Crystal record: MgBe2Zn3Te6 (P3m1)

MgBe2Zn3Te6 was derived from MgHg2Zn3Te6 (P3m1; itself made from ZnTe by substitution) by replacing Hg by Be.

Method
Structure relaxed by HSE06 in the program VASP. Also run on that structure: G0W0@r2SCAN (VASP). Relaxed separately: r2SCAN (VASP).

Computing times, on virtual CPUs of a shared Intel Xeon server
Method | k-points | One run
HSE06 (VASP) | 4×4×1 | not given
r2SCAN (VASP) | 8×8×1 | not given
r2SCAN+D3(BJ) (GPAW) | 8×8×1 | 6.7 min on 2 CPUs
HSE12s (VASP) | 4×4×1 | not given
G0W0@r2SCAN (VASP) | 4×4×1 | not given
One run is the wall time to compute the 12-atom cell from scratch, at fixed geometry with those k-points, plus any analysis of its bands, orbitals and charges, which differs between methods. Semilocal runs correct the energies, forces and stresses of HSE06 (VASP) for a coarse k-mesh, and a single run's time leaves them out.

The G0W0@r2SCAN gap is rough, as its basis and k-mesh aren't fully converged. Spin-orbit coupling is left out of the properties listed below, though the crystal holds Te. The HSE06 k-mesh is coarse, which can put its gap about 0.05 eV off.

Structure
The crystal is trigonal (P3m1). Its primitive cell in extended XYZ format, in Å:
12
Lattice="2.1181 0 3.6687 -4.2362 0 0 0 -21.1851 0" pbc="T T T"
Mg 0 -10.565 0
Zn 0 -21.14 2.446
Zn 0 -3.564 0
Zn 0 -14.331 2.446
Te 0 -2.598 2.446
Te 0 -6.219 0
Te 0 -9.398 2.446
Te 0 -13.351 0
Te 0 -16.984 2.446
Te 0 -20.171 0
Be 0 -6.956 2.446
Be 0 -17.724 0

Mg has 4 Te at 2.71 to 2.79 Å; Be has 4 Te at 2.44 to 2.56 Å; Zn has 4 Te at 2.63 to 2.65 Å.

Properties
Property | Method and value
Band gap (eV) | HSE06 gives 2.59, G0W0@r2SCAN gives 2.80, r2SCAN gives 2.18
Formation energy (eV/atom) | HSE06 gives −0.590, r2SCAN gives −0.567
Volume per atom (Å³) | HSE06 gives 27.44, r2SCAN gives 27.39
Harmonic-mean hole mass (m_e) | HSE06 gives 0.35, r2SCAN gives 0.36

In HSE06 the gap is nearly direct; the valence edge is mainly Te p. PBEsol in the program VASP disagrees on the formation energy, giving −0.405 eV/atom.

Stability
At 0 K, the machine-learned potential SevenNet-l3i5 finds no imaginary vibration in a supercell of 48 atoms.